Relaxed structures: In2Al4P5Sb

In In2Al4P5Sb, every P atom was replaced by N or As. Each began in the structure of In2Al4P5Sb, and the atoms and the lattice relaxed within its symmetry.

In2Al4N5Sb (P3m1), unstable to distortion according to a learned potential, relaxed in r2SCAN (VASP):
{"group": "P3m1", "cell": {"a": 3.235, "c": 19.04}, "sites": [["Al", "1a", 0, 0, 0.5206], ["Al", "1a", 0, 0, 0.9118], ["Al", "1b", "1/3", "2/3", 0.6512], ["Al", "1c", "2/3", "1/3", 0.7821], ["In", "1b", "1/3", "2/3", 0.2131], ["In", "1c", "2/3", "1/3", 0.3748], ["N", "1a", 0, 0, 0.4236], ["N", "1a", 0, 0, 0.8126], ["N", "1b", "1/3", "2/3", 0.5526], ["N", "1c", "2/3", "1/3", 0.2632], ["N", "1c", "2/3", "1/3", 0.6834], ["Sb", "1b", "1/3", "2/3", 0.0609]]}

In2Al4N5Sb (P3m1), unstable to distortion according to a learned potential, relaxed in PBEsol (VASP):
{"group": "P3m1", "cell": {"a": 3.231, "c": 18.961}, "sites": [["Al", "1a", 0, 0, 0.5204], ["Al", "1a", 0, 0, 0.9142], ["Al", "1b", "1/3", "2/3", 0.6518], ["Al", "1c", "2/3", "1/3", 0.7835], ["In", "1b", "1/3", "2/3", 0.2117], ["In", "1c", "2/3", "1/3", 0.3738], ["N", "1a", 0, 0, 0.4226], ["N", "1a", 0, 0, 0.8143], ["N", "1b", "1/3", "2/3", 0.5524], ["N", "1c", "2/3", "1/3", 0.262], ["N", "1c", "2/3", "1/3", 0.6841], ["Sb", "1b", "1/3", "2/3", 0.0591]]}

In2Al4As5Sb (P3m1), relaxed in r2SCAN (VASP):
{"group": "P3m1", "cell": {"a": 4.173, "c": 20.479}, "sites": [["Al", "1a", 0, 0, 0.5108], ["Al", "1a", 0, 0, 0.9821], ["Al", "1b", "1/3", "2/3", 0.6678], ["Al", "1c", "2/3", "1/3", 0.825], ["As", "1a", 0, 0, 0.3914], ["As", "1a", 0, 0, 0.8618], ["As", "1b", "1/3", "2/3", 0.5475], ["As", "1c", "2/3", "1/3", 0.2158], ["As", "1c", "2/3", "1/3", 0.7048], ["In", "1b", "1/3", "2/3", 0.1682], ["In", "1c", "2/3", "1/3", 0.3441], ["Sb", "1b", "1/3", "2/3", 0.0307]]}

In2Al4As5Sb (P3m1), relaxed in PBEsol (VASP):
{"group": "P3m1", "cell": {"a": 4.17, "c": 20.442}, "sites": [["Al", "1a", 0, 0, 0.5107], ["Al", "1a", 0, 0, 0.9825], ["Al", "1b", "1/3", "2/3", 0.6678], ["Al", "1c", "2/3", "1/3", 0.8253], ["As", "1a", 0, 0, 0.3909], ["As", "1a", 0, 0, 0.8619], ["As", "1b", "1/3", "2/3", 0.5472], ["As", "1c", "2/3", "1/3", 0.2156], ["As", "1c", "2/3", "1/3", 0.7047], ["In", "1b", "1/3", "2/3", 0.1684], ["In", "1c", "2/3", "1/3", 0.3438], ["Sb", "1b", "1/3", "2/3", 0.0313]]}

In2Al4As5Sb (P3m1), held on the lattice of In2Al4P5Sb, relaxed in r2SCAN (VASP):
{"group": "P3m1", "cell": {"a": 4.05, "c": 19.889}, "sites": [["Al", "1a", 0, 0, 0.5119], ["Al", "1a", 0, 0, 0.9812], ["Al", "1b", "1/3", "2/3", 0.6682], ["Al", "1c", "2/3", "1/3", 0.825], ["As", "1a", 0, 0, 0.3923], ["As", "1a", 0, 0, 0.8609], ["As", "1b", "1/3", "2/3", 0.5476], ["As", "1c", "2/3", "1/3", 0.2161], ["As", "1c", "2/3", "1/3", 0.7044], ["In", "1b", "1/3", "2/3", 0.1676], ["In", "1c", "2/3", "1/3", 0.344], ["Sb", "1b", "1/3", "2/3", 0.0309]]}

In2Al4As5Sb (P3m1), held on the lattice of In2Al4P5Sb, relaxed in PBEsol (VASP):
{"group": "P3m1", "cell": {"a": 4.042, "c": 19.837}, "sites": [["Al", "1a", 0, 0, 0.5119], ["Al", "1a", 0, 0, 0.9814], ["Al", "1b", "1/3", "2/3", 0.6683], ["Al", "1c", "2/3", "1/3", 0.8252], ["As", "1a", 0, 0, 0.392], ["As", "1a", 0, 0, 0.8608], ["As", "1b", "1/3", "2/3", 0.5473], ["As", "1c", "2/3", "1/3", 0.216], ["As", "1c", "2/3", "1/3", 0.7043], ["In", "1b", "1/3", "2/3", 0.1677], ["In", "1c", "2/3", "1/3", 0.3439], ["Sb", "1b", "1/3", "2/3", 0.0314]]}
